Relaxed structures: RuPdO4

In RuPdO4, a fraction x of the Pd atoms was replaced by Pt. Every composition used one cell of 12 atoms with 2 of these sites, and the atoms and the lattice relaxed.

RuPdO4 (Cmmm), relaxed in MS0 (VASP):
{"group": "Cmmm", "cell": {"a": 6.339, "b": 6.397, "c": 3.142}, "sites": [["O", "4h", 0.2005, 0, 0.5], ["O", "4i", 0, 0.3098, 0], ["Pd", "2a", 0, 0, 0], ["Ru", "2c", 0, 0.5, 0.5]]}

RuPdO4 (Cmmm), relaxed in r2SCAN+rVV10 (our DFT code):
{"group": "Cmmm", "cell": {"a": 6.311, "b": 6.356, "c": 3.149}, "sites": [["O", "4h", 0.2028, 0, 0.5], ["O", "4i", 0, 0.3113, 0], ["Pd", "2a", 0, 0, 0], ["Ru", "2c", 0, 0.5, 0.5]]}

RuPdO4 (Cmmm), relaxed in HSE06 (our DFT code):
{"group": "Cmmm", "cell": {"a": 6.228, "b": 6.4, "c": 3.125}, "sites": [["O", "4h", 0.203, 0, 0.5], ["O", "4i", 0, 0.3083, 0], ["Pd", "2a", 0, 0, 0], ["Ru", "2c", 0, 0.5, 0.5]]}

RuPdO4 (Cmmm), relaxed in HISS (our DFT code):
{"group": "Cmmm", "cell": {"a": 6.2, "b": 6.402, "c": 3.073}, "sites": [["O", "4h", 0.1991, 0, 0.5], ["O", "4i", 0, 0.3048, 0], ["Pd", "2a", 0, 0, 0], ["Ru", "2c", 0, 0.5, 0.5]]}

Ru2PdPtO8 (Immm), relaxed in MS0 (VASP):
{"group": "Immm", "cell": {"a": 6.28, "b": 6.362, "c": 6.402}, "sites": [["O", "4i", 0, 0, 0.309], ["O", "4j", 0, 0.5, 0.1897], ["O", "8n", 0.2478, 0.1977, 0], ["Pd", "2b", 0, 0.5, 0.5], ["Pt", "2a", 0, 0, 0], ["Ru", "4f", 0.249, 0.5, 0]]}

Ru2PdPtO8 (Immm), relaxed in r2SCAN+rVV10 (our DFT code):
{"group": "Immm", "cell": {"a": 6.285, "b": 6.335, "c": 6.362}, "sites": [["O", "4i", 0, 0, 0.3104], ["O", "4j", 0, 0.5, 0.1881], ["O", "8n", 0.2459, 0.1995, 0], ["Pd", "2b", 0, 0.5, 0.5], ["Pt", "2a", 0, 0, 0], ["Ru", "4f", 0.2484, 0.5, 0]]}

Ru2PdPtO8 (Immm), relaxed in HSE06 (our DFT code):
{"group": "Immm", "cell": {"a": 6.203, "b": 6.257, "c": 6.435}, "sites": [["O", "4i", 0, 0, 0.3069], ["O", "4j", 0, 0.5, 0.1918], ["O", "8n", 0.2489, 0.1996, 0], ["Pd", "2b", 0, 0.5, 0.5], ["Pt", "2a", 0, 0, 0], ["Ru", "4f", 0.2499, 0.5, 0]]}

Ru2PdPtO8 (Immm), relaxed in HISS (our DFT code):
{"group": "Immm", "cell": {"a": 6.17, "b": 6.217, "c": 6.416}, "sites": [["O", "4i", 0, 0, 0.3055], ["O", "4j", 0, 0.5, 0.1946], ["O", "8n", 0.2498, 0.3016, 0.5], ["Pd", "2b", 0, 0.5, 0.5], ["Pt", "2a", 0, 0, 0], ["Ru", "4f", 0.2496, 0, 0.5]]}

RuPtO4 (Cmmm), spin-polarized, relaxed in r2SCAN (our DFT code):
{"group": "Cmmm", "cell": {"a": 6.388, "b": 6.395, "c": 3.141}, "sites": [["O", "4g", 0.1891, 0.5, 0], ["O", "4j", 0, 0.1951, 0.5], ["Pt", "2a", 0, 0, 0], ["Ru", "2c", 0, 0.5, 0.5]]}

RuPtO4 (Cmmm), spin-polarized, relaxed in PBEsol (our DFT code) (doubtful):
{"group": "Cmmm", "cell": {"a": 6.359, "b": 6.364, "c": 3.131}, "sites": [["O", "4h", 0.1962, 0, 0.5], ["O", "4i", 0, 0.3116, 0], ["Pt", "2a", 0, 0, 0], ["Ru", "2c", 0, 0.5, 0.5]]}

RuPtO4 (Cmmm), spin-polarized, relaxed in MS0 (VASP):
{"group": "Cmmm", "cell": {"a": 6.388, "b": 6.409, "c": 3.145}, "sites": [["O", "4g", 0.1901, 0.5, 0], ["O", "4j", 0, 0.1941, 0.5], ["Pt", "2a", 0, 0, 0], ["Ru", "2c", 0, 0.5, 0.5]]}

RuPtO4 (Cmmm), spin-polarized, relaxed in HSE06 (our DFT code) (doubtful):
{"group": "Cmmm", "cell": {"a": 6.386, "b": 6.404, "c": 3.111}, "sites": [["O", "4h", 0.1942, 0, 0.5], ["O", "4i", 0, 0.3091, 0], ["Pt", "2a", 0, 0, 0], ["Ru", "2c", 0, 0.5, 0.5]]}
